Relaxed structures: Rh3IrAl4

Hydrostatic pressure was applied to Rh3IrAl4. The atoms and the lattice relaxed at each pressure.

Rh3IrAl4 (P4/mmm), relaxed in TM (VASP):
{"group": "P4/mmm", "cell": {"a": 2.975, "c": 11.923}, "sites": [["Al", "2h", 0.5, 0.5, 0.1266], ["Al", "2h", 0.5, 0.5, 0.3755], ["Ir", "1a", 0, 0, 0], ["Rh", "1b", 0, 0, 0.5], ["Rh", "2g", 0, 0, 0.2506]]}

Rh3IrAl4 (P4/mmm), relaxed in LAK (VASP):
{"group": "P4/mmm", "cell": {"a": 3.003, "c": 12.04}, "sites": [["Al", "2h", 0.5, 0.5, 0.1255], ["Al", "2h", 0.5, 0.5, 0.3754], ["Ir", "1a", 0, 0, 0], ["Rh", "1b", 0, 0, 0.5], ["Rh", "2g", 0, 0, 0.2502]]}

Rh3IrAl4 (P4/mmm), relaxed in HSE12s (our DFT code):
{"group": "P4/mmm", "cell": {"a": 2.962, "c": 11.862}, "sites": [["Al", "2h", 0.5, 0.5, 0.1271], ["Al", "2h", 0.5, 0.5, 0.3758], ["Ir", "1a", 0, 0, 0], ["Rh", "1b", 0, 0, 0.5], ["Rh", "2g", 0, 0, 0.2509]]}

Rh3IrAl4 (P4/mmm), relaxed in vdW-DF-C09 (SIESTA):
{"group": "P4/mmm", "cell": {"a": 2.991, "c": 11.991}, "sites": [["Al", "2h", 0.5, 0.5, 0.1271], ["Al", "2h", 0.5, 0.5, 0.3756], ["Ir", "1a", 0, 0, 0], ["Rh", "1b", 0, 0, 0.5], ["Rh", "2g", 0, 0, 0.251]]}

Rh3IrAl4 (P4/mmm), at 2.5 GPa, relaxed in r2SCAN (our DFT code):
{"group": "P4/mmm", "cell": {"a": 2.969, "c": 11.896}, "sites": [["Al", "2h", 0.5, 0.5, 0.1269], ["Al", "2h", 0.5, 0.5, 0.3757], ["Ir", "1a", 0, 0, 0], ["Rh", "1b", 0, 0, 0.5], ["Rh", "2g", 0, 0, 0.2509]]}

Rh3IrAl4 (P4/mmm), at 2.5 GPa, relaxed in PBEsol (our DFT code):
{"group": "P4/mmm", "cell": {"a": 2.964, "c": 11.873}, "sites": [["Al", "2h", 0.5, 0.5, 0.1271], ["Al", "2h", 0.5, 0.5, 0.3756], ["Ir", "1a", 0, 0, 0], ["Rh", "1b", 0, 0, 0.5], ["Rh", "2g", 0, 0, 0.2509]]}

Rh3IrAl4 (P4/mmm), at 2.5 GPa, relaxed in TM (VASP):
{"group": "P4/mmm", "cell": {"a": 2.965, "c": 11.879}, "sites": [["Al", "2h", 0.5, 0.5, 0.1266], ["Al", "2h", 0.5, 0.5, 0.3756], ["Ir", "1a", 0, 0, 0], ["Rh", "1b", 0, 0, 0.5], ["Rh", "2g", 0, 0, 0.2507]]}

Rh3IrAl4 (P4/mmm), at 2.5 GPa, relaxed in LAK (VASP):
{"group": "P4/mmm", "cell": {"a": 2.991, "c": 11.993}, "sites": [["Al", "2h", 0.5, 0.5, 0.1256], ["Al", "2h", 0.5, 0.5, 0.3754], ["Ir", "1a", 0, 0, 0], ["Rh", "1b", 0, 0, 0.5], ["Rh", "2g", 0, 0, 0.2503]]}

Rh3IrAl4 (P4/mmm), at 2.5 GPa, relaxed in HSE06 (our DFT code):
{"group": "P4/mmm", "cell": {"a": 2.96, "c": 11.858}, "sites": [["Al", "2h", 0.5, 0.5, 0.127], ["Al", "2h", 0.5, 0.5, 0.3758], ["Ir", "1a", 0, 0, 0], ["Rh", "1b", 0, 0, 0.5], ["Rh", "2g", 0, 0, 0.251]]}

Rh3IrAl4 (P4/mmm), at 2.5 GPa, relaxed in HSE12s (our DFT code):
{"group": "P4/mmm", "cell": {"a": 2.952, "c": 11.819}, "sites": [["Al", "2h", 0.5, 0.5, 0.1271], ["Al", "2h", 0.5, 0.5, 0.3758], ["Ir", "1a", 0, 0, 0], ["Rh", "1b", 0, 0, 0.5], ["Rh", "2g", 0, 0, 0.251]]}

Rh3IrAl4 (P4/mmm), at 2.5 GPa, relaxed in vdW-DF-C09 (SIESTA):
{"group": "P4/mmm", "cell": {"a": 2.979, "c": 11.946}, "sites": [["Al", "2h", 0.5, 0.5, 0.1272], ["Al", "2h", 0.5, 0.5, 0.3756], ["Ir", "1a", 0, 0, 0], ["Rh", "1b", 0, 0, 0.5], ["Rh", "2g", 0, 0, 0.251]]}

Rh3IrAl4 (P4/mmm), at 5 GPa, relaxed in r2SCAN (our DFT code):
{"group": "P4/mmm", "cell": {"a": 2.959, "c": 11.855}, "sites": [["Al", "2h", 0.5, 0.5, 0.127], ["Al", "2h", 0.5, 0.5, 0.3757], ["Ir", "1a", 0, 0, 0], ["Rh", "1b", 0, 0, 0.5], ["Rh", "2g", 0, 0, 0.2509]]}

Rh3IrAl4 (P4/mmm), at 5 GPa, relaxed in PBEsol (our DFT code):
{"group": "P4/mmm", "cell": {"a": 2.954, "c": 11.832}, "sites": [["Al", "2h", 0.5, 0.5, 0.1272], ["Al", "2h", 0.5, 0.5, 0.3757], ["Ir", "1a", 0, 0, 0], ["Rh", "1b", 0, 0, 0.5], ["Rh", "2g", 0, 0, 0.251]]}

Rh3IrAl4 (P4/mmm), at 5 GPa, relaxed in TM (VASP):
{"group": "P4/mmm", "cell": {"a": 2.955, "c": 11.838}, "sites": [["Al", "2h", 0.5, 0.5, 0.1267], ["Al", "2h", 0.5, 0.5, 0.3756], ["Ir", "1a", 0, 0, 0], ["Rh", "1b", 0, 0, 0.5], ["Rh", "2g", 0, 0, 0.2507]]}

Rh3IrAl4 (P4/mmm), at 5 GPa, relaxed in LAK (VASP):
{"group": "P4/mmm", "cell": {"a": 2.98, "c": 11.948}, "sites": [["Al", "2h", 0.5, 0.5, 0.1257], ["Al", "2h", 0.5, 0.5, 0.3754], ["Ir", "1a", 0, 0, 0], ["Rh", "1b", 0, 0, 0.5], ["Rh", "2g", 0, 0, 0.2504]]}

Rh3IrAl4 (P4/mmm), at 5 GPa, relaxed in HSE06 (our DFT code):
{"group": "P4/mmm", "cell": {"a": 2.95, "c": 11.817}, "sites": [["Al", "2h", 0.5, 0.5, 0.1271], ["Al", "2h", 0.5, 0.5, 0.3758], ["Ir", "1a", 0, 0, 0], ["Rh", "1b", 0, 0, 0.5], ["Rh", "2g", 0, 0, 0.251]]}

Rh3IrAl4 (P4/mmm), at 5 GPa, relaxed in HSE12s (our DFT code):
{"group": "P4/mmm", "cell": {"a": 2.942, "c": 11.78}, "sites": [["Al", "2h", 0.5, 0.5, 0.1272], ["Al", "2h", 0.5, 0.5, 0.3758], ["Ir", "1a", 0, 0, 0], ["Rh", "1b", 0, 0, 0.5], ["Rh", "2g", 0, 0, 0.251]]}

Rh3IrAl4 (P4/mmm), at 5 GPa, relaxed in vdW-DF-C09 (SIESTA):
{"group": "P4/mmm", "cell": {"a": 2.969, "c": 11.899}, "sites": [["Al", "2h", 0.5, 0.5, 0.1273], ["Al", "2h", 0.5, 0.5, 0.3756], ["Ir", "1a", 0, 0, 0], ["Rh", "1b", 0, 0, 0.5], ["Rh", "2g", 0, 0, 0.251]]}

Rh3IrAl4 (P4/mmm), at 10 GPa, relaxed in r2SCAN (our DFT code):
{"group": "P4/mmm", "cell": {"a": 2.939, "c": 11.778}, "sites": [["Al", "2h", 0.5, 0.5, 0.1271], ["Al", "2h", 0.5, 0.5, 0.3757], ["Ir", "1a", 0, 0, 0], ["Rh", "1b", 0, 0, 0.5], ["Rh", "2g", 0, 0, 0.251]]}

Rh3IrAl4 (P4/mmm), at 10 GPa, relaxed in PBEsol (our DFT code):
{"group": "P4/mmm", "cell": {"a": 2.934, "c": 11.754}, "sites": [["Al", "2h", 0.5, 0.5, 0.1273], ["Al", "2h", 0.5, 0.5, 0.3757], ["Ir", "1a", 0, 0, 0], ["Rh", "1b", 0, 0, 0.5], ["Rh", "2g", 0, 0, 0.251]]}

Rh3IrAl4 (P4/mmm), at 10 GPa, relaxed in TM (VASP):
{"group": "P4/mmm", "cell": {"a": 2.935, "c": 11.761}, "sites": [["Al", "2h", 0.5, 0.5, 0.1269], ["Al", "2h", 0.5, 0.5, 0.3756], ["Ir", "1a", 0, 0, 0], ["Rh", "1b", 0, 0, 0.5], ["Rh", "2g", 0, 0, 0.2508]]}

Rh3IrAl4 (P4/mmm), at 10 GPa, relaxed in LAK (VASP):
{"group": "P4/mmm", "cell": {"a": 2.959, "c": 11.865}, "sites": [["Al", "2h", 0.5, 0.5, 0.1259], ["Al", "2h", 0.5, 0.5, 0.3755], ["Ir", "1a", 0, 0, 0], ["Rh", "1b", 0, 0, 0.5], ["Rh", "2g", 0, 0, 0.2505]]}

Rh3IrAl4 (P4/mmm), at 10 GPa, relaxed in HSE06 (our DFT code):
{"group": "P4/mmm", "cell": {"a": 2.931, "c": 11.741}, "sites": [["Al", "2h", 0.5, 0.5, 0.1273], ["Al", "2h", 0.5, 0.5, 0.3759], ["Ir", "1a", 0, 0, 0], ["Rh", "1b", 0, 0, 0.5], ["Rh", "2g", 0, 0, 0.2511]]}

Rh3IrAl4 (P4/mmm), at 10 GPa, relaxed in HSE12s (our DFT code):
{"group": "P4/mmm", "cell": {"a": 2.923, "c": 11.707}, "sites": [["Al", "2h", 0.5, 0.5, 0.1273], ["Al", "2h", 0.5, 0.5, 0.3759], ["Ir", "1a", 0, 0, 0], ["Rh", "1b", 0, 0, 0.5], ["Rh", "2g", 0, 0, 0.2511]]}

Rh3IrAl4 (P4/mmm), at 10 GPa, relaxed in vdW-DF-C09 (SIESTA):
{"group": "P4/mmm", "cell": {"a": 2.949, "c": 11.819}, "sites": [["Al", "2h", 0.5, 0.5, 0.1274], ["Al", "2h", 0.5, 0.5, 0.3757], ["Ir", "1a", 0, 0, 0], ["Rh", "1b", 0, 0, 0.5], ["Rh", "2g", 0, 0, 0.2511]]}
